Relaxed structures: PdAl

The amount of Ga in PdAl was varied, by putting it in place of one Pd atom in cells of 32, 16 and 8 atoms. In each cell the atoms and the lattice relaxed.

PdAl (Pm-3m), relaxed in r2SCAN+SOC (our DFT code):
{"group": "Pm-3m", "cell": {"a": 3.051}, "sites": [["Al", "1b", 0.5, 0.5, 0.5], ["Pd", "1a", 0, 0, 0]]}

Ga substituting for Pd in PdAl (Pm-3m), 6.25% Ga, relaxed in r2SCAN (our DFT code):
{"group": "Fm-3m", "cell": {"a": 12.228}, "sites": [["Al", "32f", 0.1243, 0.1243, 0.3757], ["Al", "32f", 0.1278, 0.1278, 0.1278], ["Ga", "4a", 0, 0, 0], ["Pd", "4b", 0, 0, 0.5], ["Pd", "8c", 0.25, 0.25, 0.25], ["Pd", "24d", 0, 0.25, 0.25], ["Pd", "24e", 0, 0, 0.2481]]}

Ga substituting for Pd in PdAl (Pm-3m), 6.25% Ga, relaxed in PBEsol (our DFT code):
{"group": "Fm-3m", "cell": {"a": 12.196}, "sites": [["Al", "32f", 0.1243, 0.1243, 0.3757], ["Al", "32f", 0.1279, 0.1279, 0.1279], ["Ga", "4a", 0, 0, 0], ["Pd", "4b", 0, 0, 0.5], ["Pd", "8c", 0.25, 0.25, 0.25], ["Pd", "24d", 0, 0.25, 0.25], ["Pd", "24e", 0, 0, 0.2482]]}

Ga substituting for Pd in PdAl (Pm-3m), 6.25% Ga, relaxed in r2SCAN+SOC (our DFT code):
{"group": "Fm-3m", "cell": {"a": 12.227}, "sites": [["Al", "32f", 0.1243, 0.1243, 0.3757], ["Al", "32f", 0.1278, 0.1278, 0.1278], ["Ga", "4a", 0, 0, 0], ["Pd", "4b", 0, 0, 0.5], ["Pd", "8c", 0.25, 0.25, 0.25], ["Pd", "24d", 0, 0.25, 0.25], ["Pd", "24e", 0, 0, 0.2481]]}

Ga substituting for Pd in PdAl (Pm-3m), 6.25% Ga, relaxed in HSE06 (our DFT code):
{"group": "Fm-3m", "cell": {"a": 12.236}, "sites": [["Al", "32f", 0.1242, 0.1242, 0.3758], ["Al", "32f", 0.1283, 0.1283, 0.1283], ["Ga", "4a", 0, 0, 0], ["Pd", "4b", 0, 0, 0.5], ["Pd", "8c", 0.25, 0.25, 0.25], ["Pd", "24d", 0, 0.25, 0.25], ["Pd", "24e", 0, 0, 0.2476]]}

Ga substituting for Pd in PdAl (Pm-3m), 12.5% Ga, relaxed in r2SCAN (our DFT code):
{"group": "Pm-3m", "cell": {"a": 6.126}, "sites": [["Al", "8g", 0.2531, 0.2531, 0.2531], ["Ga", "1a", 0, 0, 0], ["Pd", "1b", 0.5, 0.5, 0.5], ["Pd", "3c", 0, 0.5, 0.5], ["Pd", "3d", 0, 0, 0.5]]}

Ga substituting for Pd in PdAl (Pm-3m), 12.5% Ga, relaxed in PBEsol (our DFT code):
{"group": "Pm-3m", "cell": {"a": 6.111}, "sites": [["Al", "8g", 0.2534, 0.2534, 0.2534], ["Ga", "1a", 0, 0, 0], ["Pd", "1b", 0.5, 0.5, 0.5], ["Pd", "3c", 0, 0.5, 0.5], ["Pd", "3d", 0, 0, 0.5]]}

Ga substituting for Pd in PdAl (Pm-3m), 12.5% Ga, relaxed in r2SCAN+SOC (our DFT code):
{"group": "Pm-3m", "cell": {"a": 6.126}, "sites": [["Al", "8g", 0.2531, 0.2531, 0.2531], ["Ga", "1a", 0, 0, 0], ["Pd", "1b", 0.5, 0.5, 0.5], ["Pd", "3c", 0, 0.5, 0.5], ["Pd", "3d", 0, 0, 0.5]]}

Ga substituting for Pd in PdAl (Pm-3m), 12.5% Ga, relaxed in HSE06 (our DFT code):
{"group": "Pm-3m", "cell": {"a": 6.133}, "sites": [["Al", "8g", 0.2536, 0.2536, 0.2536], ["Ga", "1a", 0, 0, 0], ["Pd", "1b", 0.5, 0.5, 0.5], ["Pd", "3c", 0, 0.5, 0.5], ["Pd", "3d", 0, 0, 0.5]]}

Ga substituting for Pd in PdAl (Pm-3m), 25% Ga, relaxed in r2SCAN (our DFT code):
{"group": "R3m", "cell": {"a": 8.679, "c": 5.369}, "sites": [["Al", "3a", 0, 0, 0.4472], ["Al", "9b", 0.1749, 0.3498, 0.8461], ["Ga", "3a", 0, 0, 0.9461], ["Pd", "9b", 0.1794, 0.3588, 0.3523]]}

Ga substituting for Pd in PdAl (Pm-3m), 25% Ga, relaxed in PBEsol (our DFT code):
{"group": "R3m", "cell": {"a": 8.659, "c": 5.357}, "sites": [["Al", "3a", 0, 0, 0.4471], ["Al", "9b", 0.1749, 0.3499, 0.846], ["Ga", "3a", 0, 0, 0.9451], ["Pd", "9b", 0.1791, 0.3581, 0.3527]]}

Ga substituting for Pd in PdAl (Pm-3m), 25% Ga, relaxed in r2SCAN+SOC (our DFT code):
{"group": "R3m", "cell": {"a": 8.678, "c": 5.369}, "sites": [["Al", "3a", 0, 0, 0.4471], ["Al", "9b", 0.1749, 0.3498, 0.8461], ["Ga", "3a", 0, 0, 0.9459], ["Pd", "9b", 0.1794, 0.3588, 0.3523]]}

Ga substituting for Pd in PdAl (Pm-3m), 25% Ga, relaxed in HSE06 (our DFT code):
{"group": "R3m", "cell": {"a": 8.694, "c": 5.379}, "sites": [["Al", "3a", 0, 0, 0.4474], ["Al", "9b", 0.175, 0.35, 0.847], ["Ga", "3a", 0, 0, 0.9465], ["Pd", "9b", 0.1804, 0.3607, 0.3549]]}

Ga substituting for Pd in PdAl (Pm-3m), 25% Ga, relaxed in WC (SIESTA):
{"group": "R3m", "cell": {"a": 8.7, "c": 5.384}, "sites": [["Al", "3a", 0, 0, 0.4468], ["Al", "9b", 0.175, 0.35, 0.846], ["Ga", "3a", 0, 0, 0.9461], ["Pd", "9b", 0.179, 0.358, 0.3525]]}
